Relaxed structures: HfZrTi2Pd4Cu4Ga4

Hydrostatic pressure was applied to HfZrTi2Pd4Cu4Ga4. The atoms and the lattice relaxed at each pressure.

HfZrTi2Pd4Cu4Ga4 (I-42m), at 2.5 GPa, relaxed in r2SCAN (VASP):
{"group": "I-42m", "cell": {"a": 6.075, "c": 12.705}, "sites": [["Cu", "8i", 0.2469, 0.2469, 0.3668], ["Ga", "4c", 0, 0.5, 0], ["Ga", "4e", 0, 0, 0.2482], ["Hf", "2b", 0, 0, 0.5], ["Pd", "8i", 0.2475, 0.2475, 0.6307], ["Ti", "4d", 0, 0.5, 0.25], ["Zr", "2a", 0, 0, 0]]}

HfZrTi2Pd4Cu4Ga4 (I-42m), at 2.5 GPa, relaxed in PBEsol (VASP):
{"group": "I-42m", "cell": {"a": 6.034, "c": 12.666}, "sites": [["Cu", "8i", 0.2469, 0.2469, 0.3668], ["Ga", "4c", 0, 0.5, 0], ["Ga", "4e", 0, 0, 0.2479], ["Hf", "2b", 0, 0, 0.5], ["Pd", "8i", 0.2476, 0.2476, 0.6307], ["Ti", "4d", 0, 0.5, 0.25], ["Zr", "2a", 0, 0, 0]]}

HfZrTi2Pd4Cu4Ga4 (I-42m), at 5 GPa, relaxed in r2SCAN (VASP):
{"group": "I-42m", "cell": {"a": 6.048, "c": 12.638}, "sites": [["Cu", "8i", 0.247, 0.247, 0.3669], ["Ga", "4c", 0, 0.5, 0], ["Ga", "4e", 0, 0, 0.2483], ["Hf", "2b", 0, 0, 0.5], ["Pd", "8i", 0.2476, 0.2476, 0.6308], ["Ti", "4d", 0, 0.5, 0.25], ["Zr", "2a", 0, 0, 0]]}

HfZrTi2Pd4Cu4Ga4 (I-42m), at 5 GPa, relaxed in PBEsol (VASP):
{"group": "I-42m", "cell": {"a": 6.005, "c": 12.61}, "sites": [["Cu", "8i", 0.2471, 0.2471, 0.3669], ["Ga", "4c", 0, 0.5, 0], ["Ga", "4e", 0, 0, 0.248], ["Hf", "2b", 0, 0, 0.5], ["Pd", "8i", 0.2477, 0.2477, 0.6307], ["Ti", "4d", 0, 0.5, 0.25], ["Zr", "2a", 0, 0, 0]]}

HfZrTi2Pd4Cu4Ga4 (I-42m), at 7.5 GPa, relaxed in r2SCAN (VASP):
{"group": "I-42m", "cell": {"a": 6.022, "c": 12.576}, "sites": [["Cu", "8i", 0.2472, 0.2472, 0.3671], ["Ga", "4c", 0, 0.5, 0], ["Ga", "4e", 0, 0, 0.2483], ["Hf", "2b", 0, 0, 0.5], ["Pd", "8i", 0.2477, 0.2477, 0.6308], ["Ti", "4d", 0, 0.5, 0.25], ["Zr", "2a", 0, 0, 0]]}

HfZrTi2Pd4Cu4Ga4 (I-42m), at 7.5 GPa, relaxed in PBEsol (VASP):
{"group": "I-42m", "cell": {"a": 5.977, "c": 12.558}, "sites": [["Cu", "8i", 0.2473, 0.2473, 0.367], ["Ga", "4c", 0, 0.5, 0], ["Ga", "4e", 0, 0, 0.2481], ["Hf", "2b", 0, 0, 0.5], ["Pd", "8i", 0.2478, 0.2478, 0.6307], ["Ti", "4d", 0, 0.5, 0.25], ["Zr", "2a", 0, 0, 0]]}
